Computed properties of Ba2AuAl7 (P-4m2)

Ba2AuAl7 was derived from Sr2AuAl7 (P-4m2) by replacing Sr by Ba.

r2SCAN: meta-GGA DFT (our DFT code), gave the structure
PBEsol: plane-wave DFT (our DFT code), relaxed for itself

Computing times, on virtual CPUs of a shared AMD EPYC server
Method | k-points | One run
r2SCAN (our DFT code) | 7×7×3 | 27 s on 1 CPU
PBEsol (our DFT code) | 7×7×3 | 22 s on 1 CPU
SCAN (VASP) | 7×7×3 | not given
OFR2 (VASP) | 7×7×3 | not given
HSE06 (our DFT code) | 7×7×3 | 44 s on 4 CPUs
One run is the wall time to compute the 10-atom cell from scratch, at fixed geometry with those k-points, plus any analysis of its bands, orbitals and charges, which differs between methods.

The resistivity is only the part that phonons cause in a perfect, ordered crystal, by the Boltzmann equation with harmonic phonons and no thermal expansion. In tests, half of 74 compounds measured 1.1 to 2 times r2SCAN's value, or 1.2 to 2.1 times PBEsol's, in part from their defects. A quarter measured more, carbides often several times as much, and a few about a third less than was computed. Spin-orbit coupling is left out, and can matter with Au: in tests with Ta, W, Re, Ir and Pt, leaving it out put the resistivity 4 to 36% low. The mean over directions is the inverse of the mean conductivity, and is near a polycrystal's value.

The crystal is tetragonal (P-4m2). Its primitive cell in extended XYZ format, in Å:
10
Lattice="4.5312 0 0 0 4.5312 0 0 0 11.3575" pbc="T T T"
Al 2.266 2.266 0
Al 2.266 2.266 5.679
Al 0 0 5.679
Al 0 2.266 7.194
Al 2.266 0 4.164
Al 0 2.266 9.951
Al 2.266 0 1.406
Ba 0 2.266 2.83
Ba 2.266 0 8.528
Au 0 0 0

At 0 K, r2SCAN finds no imaginary vibration in a supercell of 180 atoms, though the machine-learned potential MACE-MPA-0 finds a vibration that is very soft or unstable.

Property | Method and value
Formation energy (eV/atom) | r2SCAN gives −0.359, PBEsol gives −0.334
Volume per atom (Å³) | r2SCAN gives 23.32, PBEsol gives 22.55
Resistivity from phonons at 300 K (mean over directions), in μΩ cm | r2SCAN gives 59.0, PBEsol gives 40.3
Bulk modulus (GPa) | PBEsol gives 60

It has no band gap in r2SCAN, and the states at the Fermi level are mainly Al p. It has none in HSE06 either. With denser meshes of phonons and over the Fermi surface, r2SCAN gives a resistivity from phonons at 300 K (mean over directions) of 65.1 μΩ cm.